Computed properties of NaLi3Cu4S4 (C2/m)

This crystal was derived from NaCuS (P63/mmc) by replacing 75% of the Na by Li in an ordered pattern.

How was it computed?
The geometry is from HSE06 (420 eV cutoff) under symmetry constraints. Values from r2SCAN follow a separate relaxation.

Computing times, on virtual CPUs of a shared AMD EPYC server
Method | k-points | One run
HSE06 | 4×4×4 | 89 s on 2 CPUs
r2SCAN | 7×7×7 | 2.9 min on 1 CPU
HSE12s | 4×4×4 | 89 s on 2 CPUs
One run is the wall time to compute the 12-atom cell from scratch, at fixed geometry with those k-points, plus any analysis of its bands, orbitals and charges, which differs between methods. Semilocal runs correct the energies, forces and stresses of HSE06 and HSE12s for a coarse k-mesh, and a single run's time leaves them out.

The formation energy's elemental references include the S8 molecule. The HSE06 k-mesh is coarse, which can put its gap about 0.05 eV off. A review of the runs doubts the band gap and volume per atom from HSE12s and PET-OMat-S+D3(BJ), as this method may have relaxed the cell to another structure than the given one.

What does the calculation predict?
Band gap (eV): HSE06 gives 1.75, r2SCAN gives 1.08
Formation energy (eV/atom): HSE06 gives −0.817, r2SCAN gives −0.804
Volume per atom (Å³): HSE06 gives 15.61, r2SCAN gives 15.52

In HSE06 the gap is direct in this ordered cell. The machine-learned potential PET-OMat-S+D3(BJ) disagrees on the volume per atom, giving 13.93 Å³. r2SCAN+D3(BJ) in a DFT program has no result, as its relaxation didn't settle in 14 steps.

What is known of its stability?
At 0 K, HSE06 finds no imaginary vibration at the zone centre, though the hybrid HSE12s in a DFT program finds it unstable, with imaginary vibration at the zone centre (down to 117i cm⁻¹). Its HSE06 energy of mixing from NaCuS and LiCuS in the P63/mmc structure is +6 meV/atom.

Where are the atoms?
The crystal is monoclinic (C2/m). Its primitive cell in extended XYZ format, in Å:
12
Lattice="-3.8604 0 0 0 6.8411 -0.0655 -1.9302 -3.3462 -7.0601" pbc="T T T"
Li -1.93 3.3 -7.044
Li -1.93 3.616 -0.115
Li -1.93 3.458 -3.579
Na -3.86 0.037 -3.546
S -1.93 5.775 -1.697
S -3.86 2.368 -1.772
S -3.86 -2.294 -5.321
S -1.93 1.14 -5.461
Cu -1.93 -1.141 -5.6
Cu -3.86 2.318 -5.392
Cu -3.86 4.597 -1.767
Cu -1.93 1.215 -1.493